Tetragonal Ni9AuSn2 from first principles

Ni9AuSn2 was built from Ni9InSn2 (P4/mmm) by replacing In by Au.

Method
Structure relaxed by PBEsol in the program VASP. Also run on that structure: r2SCAN (VASP) and MVS (VASP). Relaxed separately: the machine-learned potential MACE-MPA-0.

Computing times, on virtual CPUs of a shared Intel Xeon server
Method | k-points | One run
PBEsol (VASP) | 9×9×3 | not given
r2SCAN (VASP) | 9×9×3 | not given
MVS (VASP) | 9×9×3 | not given
MACE-MPA-0 | n/a | under 1 s on 1 CPU
PBEsol+DMFT (w2dynamics) | 10×10×4 | 16 min on 16 CPUs
One run is the wall time to compute the 12-atom cell from scratch, at fixed geometry with those k-points, plus any analysis of its bands, orbitals and charges, which differs between methods. DMFT's k-points and times are for primitive cells, which can have fewer atoms, and one run covers its bands and all the iterations of its loop.

MVS is the meta-GGA “made very simple”, a forerunner of SCAN. The density of states is a broadened average over interpolated bands, and can be 20% or more from the value at the Fermi level itself. The spins were started parallel, and another order may lie lower.

Structure
Tetragonal, P4/mmm (No. 123), with a = 3.669 Å, c = 10.975 Å
Ni 1a (0, 0, 0), 2e (0, 1/2, 1/2), 2g (0, 0, 1/3), 4i (0, 1/2, 0.1649)
Au 1c (1/2, 1/2, 0)
Sn 2h (1/2, 1/2, 0.3309)

Properties
Property | Method and value
Formation energy (eV/atom) | PBEsol gives −0.111, MACE-MPA-0 gives −0.082
Spin moment per atom (μB) | PBEsol gives 0.13, r2SCAN gives 0.21, MVS gives 0.21
Volume per atom (Å³) | PBEsol gives 12.31, MACE-MPA-0 gives 12.85
Bulk modulus (GPa) | MACE-MPA-0 gives 168
Density of states within 0.4 eV of E_F (states/eV per atom) | PBEsol gives 1.23, r2SCAN gives 0.93, MVS gives 1.01

It has no band gap in PBEsol, and the states at the Fermi level are mainly Ni d. Dynamical mean-field theory (PBEsol+DMFT in w2dynamics; U = 8.5 eV and J = 0.93 eV on Ni d) describes the paramagnet at 600 K. Such results depend on U and J. The paramagnet is a Fermi liquid. It has a mass enhancement of 1.8 and no large unscreened d moment.

Stability
At 0 K, MACE-MPA-0 finds no imaginary vibration in a supercell of 48 atoms.